Relaxed structures: Mg2AgSn2

Biaxial strain was applied to Mg2AgSn2 in the (100) plane. Positive strain is tensile. Indices refer to the conventional cell of the ordered crystal (I41/amd). The atoms and the rest of the lattice relaxed, so that the only stress is the imposed one.

Mg2AgSn2 (I41/amd), +0.75% biaxial strain in the (100) plane, relaxed in PBEsol (VASP):
{"group": "Imma", "cell": {"a": 4.665, "b": 4.728, "c": 21.116}, "sites": [["Ag", "4e", 0, 0.25, 0.625], ["Mg", "4e", 0, 0.25, 0.4464], ["Mg", "4e", 0, 0.25, 0.8032], ["Sn", "4e", 0, 0.25, 0.2981], ["Sn", "4e", 0, 0.25, 0.9525]]}

Mg2AgSn2 (I41/amd), +1.5% biaxial strain in the (100) plane, relaxed in PBEsol (VASP):
{"group": "Imma", "cell": {"a": 4.623, "b": 4.763, "c": 21.274}, "sites": [["Ag", "4e", 0, 0.25, 0.6252], ["Mg", "4e", 0, 0.25, 0.4457], ["Mg", "4e", 0, 0.25, 0.8031], ["Sn", "4e", 0, 0.25, 0.2986], ["Sn", "4e", 0, 0.25, 0.9528]]}

Mg2AgSn2 (I41/amd), +2.25% biaxial strain in the (100) plane, relaxed in PBEsol (VASP):
{"group": "Imma", "cell": {"a": 4.584, "b": 4.799, "c": 21.431}, "sites": [["Ag", "4e", 0, 0.25, 0.6253], ["Mg", "4e", 0, 0.25, 0.4453], ["Mg", "4e", 0, 0.25, 0.8031], ["Sn", "4e", 0, 0.25, 0.2991], ["Sn", "4e", 0, 0.25, 0.953]]}

Mg2AgSn2 (I41/amd), +2.25% biaxial strain in the (100) plane, other dimensions held, relaxed in PBEsol (VASP):
{"group": "Imma", "cell": {"a": 4.693, "b": 4.799, "c": 21.431}, "sites": [["Ag", "4e", 0, 0.25, 0.6251], ["Mg", "4e", 0, 0.25, 0.4456], ["Mg", "4e", 0, 0.25, 0.8037], ["Sn", "4e", 0, 0.25, 0.2981], ["Sn", "4e", 0, 0.25, 0.9527]]}
